Relaxed structures: Al5P3As2

Films of Al5P3As2 with (100) faces were cut to different thicknesses. Each has the bulk's composition, and bare surfaces. Indices refer to the conventional cell of the ordered crystal (Imm2). On the cubic axes of the simpler crystal in which P and As aren't told apart, (100) is of the type {110}. The in-plane lattice was held at the bulk's, and all atoms relaxed.

Al5P3As2 (Imm2), relaxed in PBE (Quantum ESPRESSO):
{"group": "Imm2", "cell": {"a": 3.958, "b": 19.777, "c": 5.592}, "sites": [["Al", "2b", 0, 0.5, 0.9928], ["Al", "4d", 0, 0.1, 0.0106], ["Al", "4d", 0, 0.2965, 0.9929], ["As", "4d", 0, 0.3985, 0.2494], ["P", "2a", 0, 0, 0.2511], ["P", "4d", 0, 0.2002, 0.2501]]}

The (100) surface of Al5P3As2 (Imm2), 4.0 Å film, relaxed in PBE (Quantum ESPRESSO):
20
Lattice="5.5919 0 0 0 19.7774 0 0 0 14.9787" pbc="T T F"
As 1.629 7.868 6.104
As 1.629 11.91 6.104
P 1.628 3.903 6.413
P 1.628 15.874 6.413
P 1.627 0 6.488
Al 2.587 9.889 7.103
Al 2.577 5.892 7.198
Al 2.577 13.885 7.198
Al 2.544 1.969 7.366
Al 2.544 17.808 7.366
Al 5.34 7.92 7.612
Al 5.34 11.858 7.612
Al 5.373 3.996 7.781
Al 5.373 15.781 7.781
Al 5.383 0 7.876
P 4.423 9.889 8.49
P 4.424 5.985 8.566
P 4.424 13.792 8.566
As 4.424 2.021 8.874
As 4.424 17.757 8.874

The (100) surface of Al5P3As2 (Imm2), 5.9 Å film, relaxed in PBE (Quantum ESPRESSO):
30
Lattice="5.5919 0 0 0 19.7774 0 0 0 16.9574" pbc="T T F"
As 1.381 7.883 6.237
As 1.381 11.894 6.237
P 1.388 0 6.328
P 1.406 3.952 6.351
P 1.406 15.826 6.351
Al 2.529 1.967 6.87
Al 2.608 5.878 6.9
Al 2.611 9.889 6.895
Al 2.608 13.899 6.9
Al 2.529 17.81 6.87
Al 0.297 0 8.479
As 4.398 1.996 8.479
Al 0.269 4.017 8.479
P 4.392 5.938 8.479
Al 0.203 7.91 8.479
P 4.391 9.889 8.479
Al 0.203 11.868 8.479
P 4.392 13.839 8.479
Al 0.269 15.76 8.479
As 4.398 17.781 8.479
Al 2.529 1.967 10.087
Al 2.608 5.878 10.057
Al 2.611 9.889 10.062
Al 2.608 13.899 10.057
Al 2.529 17.81 10.087
P 1.388 0 10.63
P 1.406 3.952 10.606
P 1.406 15.826 10.606
As 1.381 7.883 10.721
As 1.381 11.894 10.721

The (100) surface of Al5P3As2 (Imm2), 7.9 Å film, relaxed in PBE (Quantum ESPRESSO):
40
Lattice="5.5919 0 0 0 19.7774 0 0 0 18.9361" pbc="T T F"
As 1.387 7.871 6.176
As 1.387 11.907 6.176
P 1.38 0 6.364
P 1.399 3.938 6.362
P 1.399 15.839 6.362
Al 2.478 1.964 7.002
Al 2.542 5.874 7.001
Al 2.526 9.889 6.97
Al 2.542 13.903 7.001
Al 2.478 17.813 7.002
Al 0.094 7.907 8.296
Al 0.094 11.87 8.296
Al 0.207 0 8.421
Al 0.18 4.008 8.391
Al 0.18 15.769 8.391
P 4.335 5.93 8.519
P 4.331 9.889 8.477
P 4.335 13.847 8.519
As 4.333 1.994 8.57
As 4.333 17.783 8.57
P 1.539 3.958 10.417
As 1.537 7.895 10.366
As 1.537 11.883 10.366
P 1.539 15.819 10.417
P 1.535 0 10.459
Al 2.976 5.88 10.545
Al 3.003 9.889 10.515
Al 2.976 13.897 10.545
Al 2.89 1.982 10.64
Al 2.89 17.796 10.64
Al 5.337 4.015 11.935
Al 5.274 7.925 11.935
Al 5.274 11.853 11.935
Al 5.337 15.763 11.935
Al 5.322 0 11.966
P 4.195 5.95 12.574
P 4.176 9.889 12.572
P 4.195 13.827 12.574
As 4.183 2.018 12.76
As 4.183 17.759 12.76
